Tetragonal BaLu2As2 from first principles

This crystal was derived from BaSc2As2 (I4/mmm) by replacing Sc by Lu.

Method
We optimised the atoms and lattice with plane-wave r2SCAN in our DFT code, keeping the symmetry. For comparison we relaxed it with the hybrid HSE06 (our DFT code).

Computing times, on virtual CPUs of a shared AMD EPYC server
Method | k-points | One run
r2SCAN (our DFT code) | 8×8×8 | 64 s on 1 CPU
r2SCAN+SOC (our DFT code) | 8×8×8 | 68 s on 2 CPUs
OFR2 (VASP) | 8×8×8 | not given
HSE06 (our DFT code) | 7×7×7 | 42 s on 8 CPUs
One run is the wall time to compute the 5-atom cell from scratch, at fixed geometry with those k-points, plus any analysis of its bands, orbitals and charges, which differs between methods.

The plasma energy is the unscreened one, from the bands' slopes on the Fermi surface, which was sampled on a fine grid of its own, and not on the k-mesh. It is not the plasmon's energy, which is shifted by transitions between bands. Among metals that have been measured, Drude fits to optical data mostly come within 10% of such values for simple and noble metals. They are up to about 40% lower for transition metals and their compounds, and lower still for strongly correlated ones. The mean over directions is a root mean square. The resistivity is only the part that phonons cause in a perfect, ordered crystal, by the Boltzmann equation with harmonic phonons and no thermal expansion. In tests, half of 74 compounds measured 1.1 to 2 times r2SCAN's value, or 1.2 to 2.1 times PBEsol's, in part from their defects. A quarter measured more, carbides often several times as much, and a few about a third less than was computed. With a mean free path under about 3 nm a real metal's resistivity begins to saturate. That is left out, and may be why PBEsol puts titanium's and vanadium's about 25% high. Vanadium's is 60% high in r2SCAN, which makes its coupling too strong. The mean over directions is the inverse of the mean conductivity, and is near a polycrystal's value. HSE06 tends to make a metal's bands too wide and its moments too large, so a GGA is often nearer to measurement.

Structure
The crystal is tetragonal (I4/mmm). Its primitive cell in extended XYZ format, in Å:
5
Lattice="-4.567 0 0 0 4.567 0 2.2835 -2.2835 -6.9944" pbc="T T T"
Lu -2.284 0 -3.497
Lu 0 2.284 -3.497
As -2.284 2.284 -1.852
As 0 0 -5.142
Ba 0 0 0

Stability
At 0 K, r2SCAN finds no imaginary vibration in a supercell of 135 atoms.

Properties
Method | Formation energy (eV/atom) | Volume per atom (Å³) | Resistivity from phonons at 300 K (mean over directions), in μΩ cm | Drude plasma energy (mean over directions), in eV
r2SCAN | −1.145 | 29.18 | 91.3 | 3.08
HSE06 | −1.084 | 29.52 | n/a | n/a

It has no band gap in r2SCAN, and the states at the Fermi level are mainly Lu d. It has none in HSE06 either. PBEsol in our DFT code disagrees on the resistivity from phonons at 300 K (mean over directions), giving 62.7 μΩ cm.